Crystal record: Ir3Pt2Cu3 (P4mm)

This crystal was derived from Co3Pt2Cu3 (P4mm; itself made from Ni3Fe by substitution) by replacing Co by Ir.

The geometry is from PBEsol (GPAW, 650 eV cutoff) under symmetry constraints. Values from the machine-learned potential PET-OMat-S follow a separate relaxation.

Computing times, on virtual CPUs of a shared server
Method | k-points | One run
PBEsol (GPAW) | 11×11×5 | 1.7 min on 6 CPUs
MS2 (VASP) | 11×11×5 | not given
PET-OMat-S | n/a | under 1 s on 1 CPU
One run is the wall time to compute the 8-atom cell from scratch, at fixed geometry with those k-points, plus any analysis of its bands, orbitals and charges, which differs between methods.

The density of states is a broadened average over interpolated bands, and can be 20% or more from the value at the Fermi level itself.

{"space_group": "P4mm (No. 99)", "abc_angstrom": [3.809, 3.809, 7.422], "angles": [90, 90, 90], "sites": [["Ir", "1b", 0.5, 0.5, 0.5046], ["Ir", "2c", 0, 0.5, 0.7494], ["Cu", "1b", 0.5, 0.5, 0.0093], ["Cu", "2c", 0, 0.5, 0.2462], ["Pt", "1a", 0, 0, 0.0084], ["Pt", "1a", 0, 0, 0.4866]]}

Property | Method and value
Formation energy (eV/atom) | PBEsol gives 0.046, PET-OMat-S gives 0.029
Volume per atom (Å³) | PBEsol gives 13.46, PET-OMat-S gives 13.93
Bulk modulus (GPa) | PET-OMat-S gives 223
Density of states at E_F (states/eV per atom) | PBEsol gives 0.92

It has no band gap in PBEsol, and the states at the Fermi level are mainly Ir d and Pt d.

At 0 K, PET-OMat-S finds no imaginary vibration in a supercell of 32 atoms. In PBEsol it is unstable against its elements.